Relaxed structures: MgV2O6

One point defect at a time was put into MgV2O6: O vacancy (2-fold site); V vacancy; Mg-on-V antisite. The perfect cell has 27 atoms. Its lattice was held, and the atoms relaxed.

A neutral O vacancy (2-fold site) in MgV2O6 (C2/m), 27-atom cell, spin-polarized, relaxed in r2SCAN (VASP) (doubtful: the result may have an error that comes from the set-up or the analysis):
26
Lattice="-1.4785 0 6.8567 4.8581 5.1705 0.348 -4.8581 5.1705 -0.348" pbc="T T T"
O -2.211 3.37 0.558
O -2.211 6.971 0.558
O 2.488 5.17 0.888
V -2.303 5.17 1.073
V 2.169 3.451 1.483
V 2.169 6.89 1.483
O 0.603 3.396 1.962
O 0.603 6.945 1.962
O -1.685 1.61 2.511
O -1.685 8.73 2.511
O -1.74 5.17 2.666
Mg -0.748 3.416 3.429
Mg -0.748 6.925 3.429
Mg 3.959 5.17 3.93
O 0.259 1.618 4.288
O 0.265 5.17 4.263
O 0.259 8.723 4.288
O -2.101 3.277 4.903
O -2.101 7.064 4.903
V -3.666 3.41 5.348
V -3.666 6.931 5.348
O 2.707 5.17 5.434
V 1.093 5.17 5.724
O -3.88 5.17 5.895
O 0.628 3.447 6.216
O 0.628 6.894 6.216

A neutral V vacancy in MgV2O6 (C2/m), 27-atom cell, spin-polarized, relaxed in r2SCAN (VASP):
26
Lattice="-1.4785 0 6.8567 4.8581 5.1705 0.348 -4.8581 5.1705 -0.348" pbc="T T T"
O -1.93 3.474 0.676
O -1.93 6.867 0.676
O 1.814 5.17 1.096
V -2.267 5.17 1.24
V 2.102 3.447 1.397
V 2.102 6.894 1.397
O -3.804 5.17 1.797
O 0.695 3.023 2.129
O 0.695 7.318 2.129
O -1.607 1.492 2.311
O -1.607 8.849 2.311
O -1.265 5.17 2.664
Mg -5.44 5.17 2.888
Mg -0.892 3.12 3.315
Mg -0.892 7.221 3.315
O -0.022 1.568 4.445
O 1.096 5.17 4.356
O -0.022 8.773 4.445
O -2.278 3.341 4.717
O -2.278 7 4.717
O 2.182 5.17 4.91
V -3.779 3.444 5.413
V -3.779 6.897 5.413
O -4.047 5.17 6.036
O 0.581 3.294 6.352
O 0.581 7.047 6.352

A neutral Mg-on-V antisite in MgV2O6 (C2/m), 27-atom cell, spin-polarized, relaxed in r2SCAN (VASP):
27
Lattice="-1.4785 0 6.8567 4.8581 5.1705 0.348 -4.8581 5.1705 -0.348" pbc="T T T"
O -2.014 3.47 0.666
O -2.014 6.871 0.666
O 2.126 5.17 1.011
V -2.383 5.17 1.252
V 2.141 3.398 1.462
V 2.141 6.943 1.462
O -3.935 5.17 1.751
O 0.661 3.116 2.079
O 0.661 7.225 2.079
O -1.633 1.585 2.403
O -1.633 8.756 2.403
O -1.373 5.17 2.646
Mg -5.549 5.17 2.966
Mg -0.863 3.175 3.351
Mg -0.863 7.166 3.351
O 1.207 5.17 3.996
O 0.097 1.588 4.408
O 0.097 8.753 4.408
O -2.171 3.429 4.845
O 2.326 5.17 4.764
O -2.171 6.912 4.845
V -3.733 3.475 5.402
V -3.733 6.866 5.402
Mg 0.706 5.17 5.926
O -4.082 5.17 6.035
O 0.585 3.302 6.319
O 0.585 7.039 6.319

A neutral Mg-on-V antisite in MgV2O6 (C2/m), 27-atom cell, spin-polarized, relaxed in PBEsol (VASP):
27
Lattice="-1.483 0 6.842 4.9231 5.1907 0.3581 -4.9231 5.1907 -0.3581" pbc="T T T"
O -2.082 3.477 0.651
O -2.082 6.904 0.651
O 2.134 5.191 1.026
V -2.403 5.191 1.239
V 2.17 3.419 1.471
V 2.17 6.962 1.471
O -3.937 5.191 1.787
O 0.718 3.136 2.155
O 0.718 7.245 2.155
O -1.602 1.579 2.344
O -1.602 8.802 2.344
O -1.357 5.191 2.608
Mg -5.597 5.191 2.942
Mg -0.887 3.179 3.335
Mg -0.887 7.202 3.335
O 1.28 5.191 3.97
O 0.046 1.587 4.444
O 0.046 8.794 4.444
O 2.404 5.191 4.73
O -2.265 3.411 4.772
O -2.265 6.971 4.772
V -3.8 3.481 5.388
V -3.8 6.901 5.388
Mg 0.81 5.191 5.921
O -4.071 5.191 6.024
O 0.6 3.326 6.321
O 0.6 7.056 6.321
